Orthorhombic WHfV2O8 from first principles

This crystal was modelled from WTiV2O8 (Cmmm; itself made from TiO2 by substitution) by replacing Ti by Hf.

VASP relaxed the cell in LDA, with PBE PAW potentials (O, V_sv, Hf_pv, W_sv), a 520 eV cutoff, Gaussian smearing of 0.1 eV. That geometry also served for r2SCAN (VASP) and PBE (Quantum ESPRESSO). A copy was also relaxed with the machine-learned potential PET-OMat-S.

Computing times, on virtual CPUs of a shared server
Method | k-points | One run
LDA (VASP) | 7×7×5 | not given
PBE (Quantum ESPRESSO) | 7×7×5 | 3 min on 8 CPUs
r2SCAN (VASP) | 7×7×5 | not given
PET-OMat-S | n/a | under 1 s on 1 CPU
One run is the wall time to compute the 12-atom cell from scratch, at fixed geometry with those k-points, plus any analysis of its bands, orbitals and charges, which differs between methods.

The density of states is a broadened average over interpolated bands, and can be 20% or more from the value at the Fermi level itself. LDA often misses the gap of magnetic compounds like this one. The spins were started parallel, and another order may lie lower.

The crystal is orthorhombic (Cmmm). Its primitive cell in POSCAR format:
WHfV2O8
1.0
3.2651 -3.2903 0
3.2651 3.2903 0
0 0 5.9105
O Hf V W
8 1 2 1
Direct
0.2941 0.7059 0.2358
0.7969 0.7969 0
0.2031 0.2031 0
0.7059 0.2941 0.2358
0.2941 0.7059 0.7642
0.8143 0.8143 0.5
0.1857 0.1857 0.5
0.7059 0.2941 0.7642
0.5 0.5 0.5
0 0 0.2448
0 0 0.7552
0.5 0.5 0

At 0 K, PET-OMat-S finds it unstable against strain.

Formation energy (eV/atom): LDA gives −2.889
Spin moment per atom (μB): LDA gives 0.28, r2SCAN gives 0.33, PBE gives 0.32
Volume per atom (Å³): LDA gives 10.58, PET-OMat-S gives 11.64
Density of states within 0.4 eV of E_F (states/eV per atom): LDA gives 0.56, r2SCAN gives 0.39, PBE gives 0.48

It has no band gap in LDA, and the states at the Fermi level are mainly V d.